Ru3NiSi4 (Pm)

This crystal was modelled from Pt3NiSi4 (Pm; itself made from PtSi by substitution) by replacing Pt by Ru.

Structure relaxed by PBEsol in the program VASP. Relaxed separately: the machine-learned potential SevenNet-0.

Computing times, on virtual CPUs of a shared server
Method | k-points | One run
PBEsol (VASP) | 7×11×7 | 2.8 min on 2 CPUs
SevenNet-0 | n/a | under 1 s on 1 CPU
One run is the wall time to compute the 8-atom cell from scratch, at fixed geometry with those k-points, plus any analysis of its bands, orbitals and charges, which differs between methods.

The cell's proportions changed by 28% as it relaxed. The density of states is a broadened average over interpolated bands, and can be 20% or more from the value at the Fermi level itself. The properties listed below are for a state with no moment on Ni.

The crystal is monoclinic (Pm). Its primitive cell in extended XYZ format, in Å:
8
Lattice="5.6298 0 0.0018 0 2.9528 0 0.0029 0 6.2373" pbc="T T T"
Si 3.889 0 0.343
Si 1.757 1.476 5.926
Si 1.011 0 2.737
Si 4.604 1.476 3.454
Ni 5.591 1.476 1.256
Ru 2.863 0 4.324
Ru 2.768 1.476 1.905
Ru 0.048 0 5.011

At 0 K, SevenNet-0 finds no imaginary vibration in a supercell of 16 atoms.

Property | Method and value
Formation energy (eV/atom) | PBEsol gives −0.629, SevenNet-0 gives −0.616
Volume per atom (Å³) | PBEsol gives 12.96, SevenNet-0 gives 13.43
Bulk modulus (GPa) | SevenNet-0 gives 186
Density of states at E_F (states/eV per atom) | PBEsol gives 0.42

It has no band gap in PBEsol, and the states at the Fermi level are mainly Ru d.